Computed properties of ScZrGa2 (Pmmm)

This crystal was derived from ScNbGa2 (Pmmm; itself made from TiAl by substitution) by replacing Nb by Zr.

Structure relaxed by PBEsol in the program VASP. Relaxed separately: the machine-learned potential MACE-MPA-0.

Computing times, on virtual CPUs of a shared server
Method | k-points | One run
PBEsol (VASP) | 12×9×6 | 3.2 min on 2 CPUs
SCAN (VASP) | 12×9×6 | 13 min on 2 CPUs
MACE-MPA-0 | n/a | under 1 s on 1 CPU
One run is the wall time to compute the 4-atom cell from scratch, at fixed geometry with those k-points, plus any analysis of its bands, orbitals and charges, which differs between methods.

The density of states is a broadened average over interpolated bands, and can be 20% or more from the value at the Fermi level itself. The Fermi velocity is from interpolated bands, which at times puts it 10 to 20% too low.

Property | PBEsol | MACE-MPA-0
Formation energy (eV/atom) | −0.594 | −0.560
Volume per atom (Å³) | 18.10 | 18.82
Bulk modulus (GPa) | n/a | 91
Density of states at E_F (states/eV per atom) | 0.80 | n/a
Mean Fermi velocity (10⁵ m/s) | 3.4 | n/a

It has no band gap in PBEsol, and the states at the Fermi level are mainly Sc d and Zr d.

At 0 K, MACE-MPA-0 finds it unstable, with imaginary vibration in a supercell of 64 atoms (down to 59i cm⁻¹).

The crystal is orthorhombic (Pmmm). Its primitive cell in JSON:
{"lattice_angstrom": [[3.0451, 0.0, 0.0], [0.0, 3.9259, 0.0], [0.0, 0.0, 6.0572]], "species": ["Sc", "Ga", "Ga", "Zr"], "fractional": [[0.5, 0.5, 0.0], [0.0, 0.0, 0.753], [0.0, 0.0, 0.247], [0.5, 0.5, 0.5]]}